Cubic Mn3Pt20P6 from first principles

The starting structure is that of Mn3Pd20P6 (Fm-3m), with Pd replaced by Pt.

Method
VASP relaxed the atoms and the lattice in PBE, with PBE PAW potentials (P, Mn_pv, Pt), a 520 eV cutoff, Gaussian smearing of 0.1 eV and 4×4×4 k-points along the computed cell's own vectors. The spins are collinear and spin–orbit coupling is left out, so no moment has an orbital part. An atom's moment is the part within a sphere round it, so the atoms' moments needn't add up to the cell's. In a test, such moments on V to Ni lay typically 0.2 to 0.4 μB from measured ordered moments. In a test, a search of spin orders like the one below ended with antiparallel spins for three in four known antiferromagnets, and with parallel ones for seven in eight ferromagnets.

Computing times, on virtual CPUs of a shared Intel Xeon server
Method | k-points | Work | Runs | Total CPU time
PBE (VASP) | 4×4×4 | 1 cell of 29 atoms, relaxed | 4 | 3.5 h
A total includes any relaxation, mostly from another method's geometry, and further runs for band edges, spin states, other properties or references, whose cells and meshes can differ.

A machine-learned potential finds that the relaxed structure, once disturbed, distorts and gains about 63 meV per atom or more. The PBE formation energy is against the pure elements, each relaxed by the same method, and has no fitted corrections. In a test on known compounds, such values lay typically 0.05 eV per atom from measured enthalpies, and over 0.18 in one case of ten. It doesn't show whether the crystal is stable against other compounds.

Structure
The crystal is cubic (Fm-3m). Its 29-atom cell in JSON:
{"lattice_angstrom": [[0.0, 6.0809, 6.0809], [6.0809, 0.0, 6.0809], [6.0809, 6.0809, 0.0]], "species": ["P", "P", "P", "P", "P", "P", "Mn", "Mn", "Mn", "Pt", "Pt", "Pt", "Pt", "Pt", "Pt", "Pt", "Pt", "Pt", "Pt", "Pt", "Pt", "Pt", "Pt", "Pt", "Pt", "Pt", "Pt", "Pt", "Pt"], "fractional": [[0.7361, 0.7361, 0.2639], [0.2639, 0.2639, 0.7361], [0.2639, 0.7361, 0.7361], [0.7361, 0.2639, 0.7361], [0.2639, 0.7361, 0.2639], [0.7361, 0.2639, 0.2639], [0.25, 0.25, 0.25], [0.75, 0.75, 0.75], [0.0, 0.0, 0.0], [0.6186, 0.6186, 0.6186], [0.3814, 0.8557, 0.3814], [0.6569, 0.3431, 0.0], [0.0, 0.3431, 0.6569], [0.6569, 0.0, 0.0], [0.6186, 0.6186, 0.1443], [0.0, 0.0, 0.6569], [0.0, 0.3431, 0.0], [0.6569, 0.0, 0.3431], [0.3431, 0.0, 0.0], [0.0, 0.6569, 0.0], [0.3431, 0.0, 0.6569], [0.0, 0.6569, 0.3431], [0.3431, 0.6569, 0.0], [0.1443, 0.6186, 0.6186], [0.3814, 0.3814, 0.3814], [0.8557, 0.3814, 0.3814], [0.3814, 0.3814, 0.8557], [0.6186, 0.1443, 0.6186], [0.0, 0.0, 0.3431]]}

Spin moments in μB, in the same order of atoms:
PBE: 0.01 0.01 0.01 0.01 0.01 0.01 4.25 4.25 4.05 0.06 0.06 0.04 0.04 0.04 0.06 0.04 0.04 0.04 0.04 0.04 0.04 0.04 0.04 0.06 0.06 0.06 0.06 0.06 0.04

Results
Property | Method and value
Net spin moment of the 29-atom cell | PBE gives 14.22 μB
Formation energy | PBE gives −0.256 eV/atom
Volume | PBE gives 15.51 Å³ per atom

In PBE the state given has parallel spins, and no gap or one of under 0.1 eV. Its spins started with sizes of 4 μB on Mn. The crystal was first relaxed from a start with parallel spins, and two other patterns of signs were then tried at that geometry. The first state is the one given. The nearest other had antiparallel spins that don't cancel, with a net moment of 4.65 μB for this cell, and lay 2 meV per atom of Mn above it. So small a difference leaves the true order open. The relaxation kept the symmetry of the atoms and their starting spins. Any distortions of under 0.02 Å were then averaged out.